Relaxed structures: HfTiSe4

The Ti and Hf atoms of HfTiSe4 were arranged in different patterns on the sites that they share. All patterns used one cell of 12 atoms with 4 of these sites, and the atoms and the lattice relaxed.

HfTiSe4 (P21/m), P21/m order with 50% unlike pairs, relaxed in PBE (GPAW):
{"group": "P2_1/m", "cell": {"a": 6.833, "b": 3.857, "c": 10.616, "beta": 107.78}, "sites": [["Hf", "2e", 0.2729, 0.75, 0.3151], ["Se", "2e", 0.0532, 0.25, 0.3811], ["Se", "2e", 0.0759, 0.25, 0.8886], ["Se", "2e", 0.427, 0.75, 0.6126], ["Se", "2e", 0.4369, 0.75, 0.1105], ["Ti", "2e", 0.2754, 0.75, 0.8187]]}

HfTiSe4 (Pm), relaxed in PBE (GPAW):
{"group": "Pm", "cell": {"a": 5.347, "b": 3.846, "c": 6.816, "beta": 107.45}, "sites": [["Hf", "1a", 0.6244, 0, 0.2644], ["Se", "1a", 0.2101, 0, 0.4251], ["Se", "1a", 0.2263, 0, 0.9143], ["Se", "1b", 0.7614, 0.5, 0.5619], ["Se", "1b", 0.7638, 0.5, 0.045], ["Ti", "1b", 0.3648, 0.5, 0.7164]]}

HfTiSe4 (P21/m), P21/m order with 25% unlike pairs, relaxed in PBE (GPAW):
{"group": "P2_1/m", "cell": {"a": 6.833, "b": 3.857, "c": 10.608, "beta": 107.45}, "sites": [["Hf", "2e", 0.2279, 0.25, 0.4309], ["Se", "2e", 0.067, 0.25, 0.1352], ["Se", "2e", 0.071, 0.25, 0.6425], ["Se", "2e", 0.4294, 0.75, 0.877], ["Se", "2e", 0.4402, 0.75, 0.3565], ["Ti", "2e", 0.2211, 0.25, 0.936]]}
